Relaxed structures: RhCo2

In RhCo2, one Rh atom in 8 was replaced by Pd or Ir. All runs used one cell of 24 atoms, in which the atoms and the lattice relaxed.

Pd substituting for Rh in RhCo2 (Fd-3m), 1 in 8, spin-polarized, relaxed in PBEsol:
{"group": "P-43m", "cell": {"a": 6.565}, "sites": [["Co", "4e", 0.3751, 0.3751, 0.3751], ["Co", "12i", 0.1257, 0.1257, 0.3763], ["Pd", "1a", 0, 0, 0], ["Rh", "3c", 0, 0.5, 0.5], ["Rh", "4e", 0.2517, 0.2517, 0.7483]]}

Ir substituting for Rh in RhCo2 (Fd-3m), 1 in 8, spin-polarized, relaxed in PBEsol:
{"group": "P-43m", "cell": {"a": 6.56}, "sites": [["Co", "4e", 0.375, 0.375, 0.375], ["Co", "12i", 0.1249, 0.1249, 0.3747], ["Ir", "1a", 0, 0, 0], ["Rh", "3c", 0, 0.5, 0.5], ["Rh", "4e", 0.2498, 0.2498, 0.7502]]}
